Relaxed structures: IrRhCu6

One point defect at a time was put into IrRhCu6: Rh-on-Cu antisite (site 1 of 2); Cu vacancy (site 2 of 2). The perfect cell has 24 atoms. Its lattice was held, and the atoms relaxed.

A neutral Rh-on-Cu antisite (site 1 of 2) in IrRhCu6 (P-6m2), 24-atom cell, relaxed in PBEsol (VASP):
24
Lattice="2.5831 4.474 -4.1806 2.5831 -4.474 -4.1806 -5.1661 0 -4.1806" pbc="T T T"
Cu -1.272 0.759 -10.445
Cu -1.264 -0.732 -8.365
Cu 3.901 -0.728 -8.358
Cu -1.309 3.715 -8.382
Cu 1.276 -0.77 -8.342
Cu -0.021 1.483 -8.341
Ir 2.554 1.479 -8.341
Rh -1.284 -3.724 -6.271
Rh -2.587 -1.456 -6.278
Cu 0.025 -1.463 -6.268
Rh 2.608 -1.477 -6.271
Cu -1.279 0.742 -6.274
Cu 1.286 0.723 -6.259
Cu -2.562 2.993 -6.277
Rh 0.028 2.961 -6.263
Cu 2.555 -2.984 -4.2
Cu 1.258 -0.751 -4.181
Cu -1.274 -0.736 -4.181
Ir -2.609 1.472 -4.201
Cu -0.022 1.465 -4.18
Ir 2.557 1.476 -4.181
Cu 0.003 -1.478 -2.087
Cu -1.254 0.753 -2.093
Cu 1.269 0.752 -2.102

A neutral Cu vacancy (site 2 of 2) in IrRhCu6 (P-6m2), 24-atom cell, relaxed in PBEsol (VASP):
23
Lattice="2.5831 4.474 -4.1806 2.5831 -4.474 -4.1806 -5.1661 0 -4.1806" pbc="T T T"
Cu 1.285 0.733 -10.455
Cu 0.003 -1.471 -10.445
Cu -1.27 0.74 -10.437
Ir -0.044 -2.923 -8.366
Ir -2.554 1.423 -8.357
Cu 0.003 1.474 -8.387
Cu 1.278 -0.735 -8.335
Rh -2.544 -1.479 -6.379
Cu 0.006 -1.47 -6.285
Cu -1.273 0.738 -6.278
Cu 1.277 0.746 -6.268
Rh -0.009 2.977 -6.271
Cu 2.583 2.986 -6.263
Rh 2.613 -1.463 -6.163
Cu 2.575 -3.062 -4.186
Ir 0.005 -2.98 -4.181
Cu -3.867 -0.767 -4.215
Cu -1.313 -0.708 -4.203
Cu 1.219 -0.713 -4.175
Cu 1.314 3.691 -4.159
Cu -0.015 1.509 -4.146
Cu -1.289 0.744 -2.098
Cu 1.288 0.744 -2.09
